Relaxed structures: Ti8FeCo3In4

Hydrostatic pressure was applied to Ti8FeCo3In4. The atoms and the lattice relaxed at each pressure.

Ti8FeCo3In4 (P1), relaxed in r2SCAN+rVV10:
16
Lattice="-0.0006 -6.1556 -0.0004 6.2227 -1.5383 0.0192 -0.7898 -3.0774 6.8788" pbc="T T T"
In 4.715 -6.155 0.254
In 4.715 -3.077 0.254
Ti 0.433 -6.146 2.137
Ti 0.436 -3.086 2.133
Ti 3.033 -7.684 2.294
Ti 3.038 -4.626 2.297
Co 4.7 -3.075 2.93
Fe 4.664 -6.157 2.957
Co 0.76 -7.702 3.953
Co 0.762 -4.609 3.964
Ti 2.406 -6.156 4.601
Ti 2.403 -3.076 4.605
Ti 4.985 -7.686 4.758
Ti 4.983 -4.623 4.758
In 0.717 -7.694 6.641
In 0.71 -4.616 6.646

Ti8FeCo3In4 (P1), relaxed in HSE06:
16
Lattice="-0.0003 -5.9742 -0.0009 6.4233 -1.4933 -0.0165 -0.8545 -2.9861 6.9257" pbc="T T T"
In 4.862 -5.973 0.203
In 4.859 -2.986 0.201
Ti 0.468 -5.96 2.203
Ti 0.462 -3.002 2.203
Ti 3.112 -7.451 2.335
Ti 3.117 -4.496 2.338
Fe 4.884 -5.976 2.865
Co 4.886 -2.983 2.861
Co 0.695 -7.472 4.049
Co 0.711 -4.476 4.055
Ti 2.459 -5.976 4.564
Ti 2.457 -2.983 4.567
Ti 5.081 -7.457 4.702
Ti 5.081 -4.489 4.703
In 0.712 -7.468 6.705
In 0.7 -4.48 6.712

Ti8FeCo3In4 (P1), at 4 GPa, relaxed in r2SCAN:
16
Lattice="-0.0006 -6.1139 -0.0002 6.1657 -1.5278 0.0255 -0.7756 -3.0568 6.8401" pbc="T T T"
In 4.667 -6.113 0.256
In 4.668 -3.057 0.257
Ti 0.424 -6.105 2.111
Ti 0.429 -3.065 2.109
Ti 2.999 -7.633 2.276
Ti 3.005 -4.594 2.279
Fe 4.62 -6.115 2.944
Co 4.657 -3.055 2.919
Co 0.76 -7.646 3.933
Co 0.762 -4.581 3.945
Ti 2.398 -6.115 4.587
Ti 2.392 -3.055 4.589
Ti 4.949 -4.592 4.75
Ti 4.95 -7.635 4.75
In 0.721 -7.642 6.606
In 0.716 -4.585 6.612

Ti8FeCo3In4 (P1), at 4 GPa, relaxed in PBEsol:
16
Lattice="-0.001 -6.1014 0 6.0781 -1.5244 0.0321 -0.7573 -3.0508 6.7986" pbc="T T T"
In 4.583 -6.1 0.258
In 4.591 -3.05 0.265
Ti 0.418 -6.093 2.083
Ti 0.43 -3.059 2.09
Ti 2.952 -7.619 2.269
Ti 2.957 -4.581 2.271
Fe 4.552 -6.101 2.935
Co 4.593 -3.049 2.911
Co 0.754 -7.614 3.908
Co 0.754 -4.589 3.917
Ti 2.387 -6.102 4.568
Ti 2.362 -3.05 4.558
Ti 4.879 -7.622 4.737
Ti 4.888 -4.581 4.737
In 0.73 -7.627 6.567
In 0.729 -4.577 6.572

Ti8FeCo3In4 (P1), at 4 GPa, relaxed in r2SCAN+rVV10:
16
Lattice="-0.0008 -6.0924 -0.0002 6.1391 -1.5224 0.0306 -0.7665 -3.0461 6.8227" pbc="T T T"
In 4.645 -6.092 0.26
In 4.646 -3.046 0.26
Ti 0.419 -6.084 2.099
Ti 0.424 -3.054 2.097
Ti 2.982 -7.606 2.266
Ti 2.988 -4.577 2.27
Fe 4.601 -6.094 2.941
Co 4.637 -3.044 2.915
Co 0.762 -7.62 3.925
Co 0.764 -4.564 3.936
Ti 2.396 -6.093 4.584
Ti 2.391 -3.045 4.586
Ti 4.937 -4.575 4.75
Ti 4.938 -7.609 4.75
In 0.725 -7.615 6.59
In 0.719 -4.569 6.595

Ti8FeCo3In4 (P1), at 4 GPa, relaxed in HSE06:
16
Lattice="-0.0002 -5.9077 -0.0009 6.3457 -1.4767 -0.0137 -0.8413 -2.9529 6.8644" pbc="T T T"
In 4.796 -5.907 0.201
In 4.793 -2.953 0.2
Ti 0.452 -5.894 2.161
Ti 0.447 -2.969 2.16
Ti 3.067 -7.369 2.305
Ti 3.071 -4.445 2.307
Fe 4.824 -5.909 2.837
Co 4.83 -2.951 2.831
Co 0.69 -7.39 4.02
Co 0.701 -4.425 4.028
Ti 2.443 -5.909 4.538
Ti 2.444 -2.951 4.543
Ti 5.031 -7.376 4.681
Ti 5.029 -4.438 4.683
In 0.715 -7.385 6.648
In 0.701 -4.43 6.656

Ti8FeCo3In4 (P1), at 8 GPa, relaxed in r2SCAN:
16
Lattice="-0.0009 -6.0562 -0.0002 6.091 -1.5132 0.036 -0.7544 -3.028 6.7911" pbc="T T T"
In 4.604 -6.055 0.262
In 4.605 -3.027 0.263
Ti 0.412 -6.048 2.079
Ti 0.417 -3.036 2.078
Ti 2.954 -7.561 2.253
Ti 2.96 -4.55 2.256
Fe 4.564 -6.057 2.931
Co 4.601 -3.026 2.906
Co 0.762 -7.573 3.909
Co 0.764 -4.539 3.92
Ti 2.389 -6.057 4.572
Ti 2.382 -3.027 4.573
Ti 4.909 -7.564 4.743
Ti 4.908 -4.547 4.743
In 0.728 -7.57 6.562
In 0.724 -4.542 6.567

Ti8FeCo3In4 (P1), at 8 GPa, relaxed in PBEsol:
16
Lattice="-0.0006 -6.041 0.0004 6.0083 -1.5097 0.0411 -0.7383 -3.021 6.7517" pbc="T T T"
In 4.527 -6.04 0.263
In 4.533 -3.02 0.27
Ti 0.409 -6.032 2.054
Ti 0.42 -3.029 2.06
Ti 2.909 -7.544 2.247
Ti 2.915 -4.536 2.249
Fe 4.501 -6.041 2.92
Co 4.541 -3.019 2.898
Co 0.755 -7.541 3.885
Co 0.756 -4.541 3.894
Ti 2.355 -3.02 4.542
Ti 2.377 -6.042 4.552
Ti 4.839 -7.547 4.729
Ti 4.847 -4.535 4.73
In 0.737 -7.552 6.524
In 0.735 -4.532 6.529

Ti8FeCo3In4 (P1), at 8 GPa, relaxed in r2SCAN+rVV10:
16
Lattice="-0.0007 -6.0355 -0.0001 6.0673 -1.5081 0.0408 -0.746 -3.0177 6.7759" pbc="T T T"
In 4.585 -6.035 0.265
In 4.585 -3.017 0.267
Ti 0.408 -6.027 2.068
Ti 0.413 -3.026 2.067
Ti 2.939 -7.536 2.245
Ti 2.945 -4.534 2.248
Fe 4.547 -6.037 2.928
Co 4.584 -3.016 2.904
Co 0.764 -7.548 3.901
Co 0.766 -4.523 3.912
Ti 2.388 -6.036 4.569
Ti 2.382 -3.017 4.571
Ti 4.899 -7.539 4.744
Ti 4.898 -4.531 4.743
In 0.733 -7.544 6.548
In 0.728 -4.527 6.553

Ti8FeCo3In4 (P1), at 8 GPa, relaxed in HSE06:
16
Lattice="-0.0002 -5.8517 -0.0008 6.2791 -1.4627 -0.0104 -0.829 -2.9249 6.8103" pbc="T T T"
In 4.739 -5.851 0.199
In 4.735 -2.925 0.2
Ti 0.439 -5.838 2.125
Ti 0.433 -2.94 2.125
Ti 3.027 -7.297 2.28
Ti 3.033 -4.405 2.284
Fe 4.778 -5.853 2.813
Co 4.778 -2.922 2.807
Co 0.682 -7.32 3.993
Co 0.697 -4.383 4.003
Ti 2.431 -5.855 4.515
Ti 2.433 -2.921 4.52
Ti 4.988 -7.307 4.663
Ti 4.986 -4.395 4.664
In 0.718 -7.315 6.598
In 0.702 -4.388 6.605

Ti8FeCo3In4 (P1), at 12 GPa, relaxed in r2SCAN:
16
Lattice="-0.001 -6.0026 -0.0002 6.0259 -1.4997 0.0456 -0.7355 -3.0012 6.7497" pbc="T T T"
In 4.55 -6.001 0.267
In 4.55 -3 0.269
Ti 0.402 -5.994 2.052
Ti 0.408 -3.009 2.051
Ti 2.914 -7.495 2.234
Ti 2.92 -4.509 2.237
Fe 4.515 -6.003 2.92
Co 4.553 -2.999 2.897
Co 0.764 -7.506 3.888
Co 0.767 -4.499 3.899
Ti 2.382 -6.003 4.559
Ti 2.375 -3 4.56
Ti 4.873 -7.497 4.738
Ti 4.873 -4.506 4.738
In 0.736 -7.503 6.524
In 0.733 -4.502 6.529

Ti8FeCo3In4 (P1), at 12 GPa, relaxed in PBEsol:
16
Lattice="-0.0004 -5.9854 0.0005 5.946 -1.4959 0.0496 -0.721 -2.9933 6.7129" pbc="T T T"
In 4.475 -5.985 0.268
In 4.48 -2.992 0.275
Ti 0.4 -5.977 2.028
Ti 0.41 -3.001 2.033
Ti 2.871 -7.475 2.23
Ti 2.876 -4.495 2.231
Fe 4.455 -5.985 2.908
Co 4.495 -2.992 2.887
Co 0.755 -7.473 3.867
Co 0.757 -4.498 3.875
Ti 2.369 -5.987 4.539
Ti 2.349 -2.993 4.529
Ti 4.805 -7.479 4.725
Ti 4.812 -4.493 4.726
In 0.745 -7.482 6.489
In 0.743 -4.49 6.493

Ti8FeCo3In4 (P1), at 12 GPa, relaxed in r2SCAN+rVV10:
16
Lattice="-0.0009 -5.9832 -0.0001 6.0036 -1.4949 0.0506 -0.7271 -2.9915 6.7361" pbc="T T T"
In 4.532 -5.982 0.271
In 4.531 -2.991 0.273
Ti 0.398 -5.975 2.042
Ti 0.403 -2.999 2.041
Ti 2.9 -7.471 2.227
Ti 2.907 -4.494 2.23
Fe 4.499 -5.984 2.918
Co 4.537 -2.99 2.895
Co 0.766 -7.482 3.881
Co 0.769 -4.484 3.892
Ti 2.381 -5.984 4.557
Ti 2.376 -2.99 4.558
Ti 4.864 -7.473 4.74
Ti 4.864 -4.492 4.739
In 0.741 -7.479 6.512
In 0.738 -4.487 6.517

Ti8FeCo3In4 (P1), at 12 GPa, relaxed in HSE06:
16
Lattice="0.0009 -5.8096 0.0001 6.2136 -1.4534 -0.0071 -0.8167 -2.9048 6.7614" pbc="T T T"
In 4.685 -5.811 0.201
In 4.683 -2.905 0.201
Ti 0.431 -5.796 2.096
Ti 0.425 -2.919 2.096
Ti 2.992 -7.248 2.256
Ti 2.998 -4.373 2.26
Fe 4.723 -5.813 2.798
Co 4.729 -2.903 2.788
Co 0.684 -7.267 3.965
Co 0.693 -4.353 3.976
Ti 2.415 -5.812 4.495
Ti 2.415 -2.902 4.499
Ti 4.945 -7.258 4.646
Ti 4.943 -4.363 4.647
In 0.719 -7.262 6.552
In 0.702 -4.357 6.558
